Computed properties of W2Mo2CP (P21)

This crystal was built from W2Mo2BP (P21; itself made from Mo2C by substitution) by replacing B by C.

Method
Structure relaxed by r2SCAN in the program VASP. Relaxed separately: PBEsol (GPAW), the machine-learned potential PET-MAD-S 1.6 and AM05 (VASP).

Computing times, on virtual CPUs of a shared AMD EPYC server
Method | k-points | One run
r2SCAN (VASP) | 6×6×5 | not given
PBEsol (GPAW) | 6×6×5 | 2.4 min on 8 CPUs
AM05 (VASP) | 6×6×5 | not given
MS2 (VASP) | 6×6×5 | not given
PET-MAD-S 1.6 | n/a | under 1 s on 1 CPU
One run is the wall time to compute the 12-atom cell from scratch, at fixed geometry with those k-points, plus any analysis of its bands, orbitals and charges, which differs between methods.

The formation energy's elemental references include diamond-cubic C and orthorhombic P. The density of states is a broadened average over interpolated bands, and can be 20% or more from the value at the Fermi level itself.

Structure
data_W2Mo2CP
_symmetry_space_group_name_H-M 'P21'
_symmetry_Int_Tables_number 4
_cell_length_a 5.557
_cell_length_b 5.007
_cell_length_c 6.175
_cell_angle_alpha 90
_cell_angle_beta 106.1
_cell_angle_gamma 90
loop_
_atom_site_label
_atom_site_fract_x
_atom_site_fract_y
_atom_site_fract_z
C1 0.6569 0.4058 0.5406
P1 0.67 0.0801 0.0423
Mo1 0.3802 0.2384 0.2404
Mo2 0.0665 0.7764 0.633
W1 0.056 0.7633 0.157
W2 0.3825 0.236 0.6982

Properties
Property | Method and value
Formation energy (eV/atom) | r2SCAN gives −0.017, PBEsol gives −0.083, PET-MAD-S 1.6 gives −0.011, AM05 gives −0.073
Volume per atom (Å³) | r2SCAN gives 13.76, PBEsol gives 13.53, PET-MAD-S 1.6 gives 13.76, AM05 gives 13.40
Bulk modulus (GPa) | PET-MAD-S 1.6 gives 271
Density of states within 0.4 eV of E_F (states/eV per atom) | r2SCAN gives 0.55, PBEsol gives 0.58, AM05 gives 0.57

It has no band gap in r2SCAN, and the states at the Fermi level are mainly Mo d and W d.

Stability
At 0 K, PET-MAD-S 1.6 finds no imaginary vibration in a supercell of 24 atoms.